Trigonal TiSn3Se8 from first principles

The starting structure is that of SnSe2 (P-3m1), with 1/4 of the Sn replaced by Ti in one ordered arrangement.

VASP relaxed the cell in PBE+D3(BJ), with PBE PAW potentials (Ti_sv, Se, Sn_d), a 450 eV cutoff, Gaussian smearing of 0.02 eV. That geometry also served for r2SCAN (VASP). A copy was also relaxed with the machine-learned potential MACE-MPA-0+D3(BJ).

Computing times, on virtual CPUs of a shared server
Method | k-points | One run
PBE+D3(BJ) (VASP) | 9×9×1 | 3.7 min on 1 CPU
r2SCAN (VASP) | 9×9×1 | 26 min on 1 CPU
MACE-MPA-0+D3(BJ) | n/a | under 1 s on 1 CPU
One run is the wall time to compute the 12-atom cell from scratch, at fixed geometry with those k-points, plus any analysis of its bands, orbitals and charges, which differs between methods.

Trigonal, P-3m1 (No. 164), with a = 3.766 Å, c = 23.857 Å
Ti 1b (0, 0, 1/2)
Se 2d (2/3, 1/3, 0.0679), 2d (1/3, 2/3, 0.1880), 2d (1/3, 2/3, 0.4399), 2d (2/3, 1/3, 0.3237)
Sn 2c (0, 0, 0.2559), 1a (0, 0, 0)

Ti has 6 Se at 2.60 Å; Sn has 6 Se at 2.71 Å.

Band gap (eV): PBE+D3(BJ) gives 0.00, r2SCAN gives 0.17
Formation energy (eV/atom): PBE+D3(BJ) gives −0.526, MACE-MPA-0+D3(BJ) gives −0.565
Volume per atom (Å³): PBE+D3(BJ) gives 24.42, MACE-MPA-0+D3(BJ) gives 24.78
Bulk modulus (GPa): MACE-MPA-0+D3(BJ) gives 24

It has no band gap in PBE+D3(BJ).

At 0 K, MACE-MPA-0+D3(BJ) finds it unstable, with imaginary vibration in a supercell of 48 atoms (down to 34i cm⁻¹).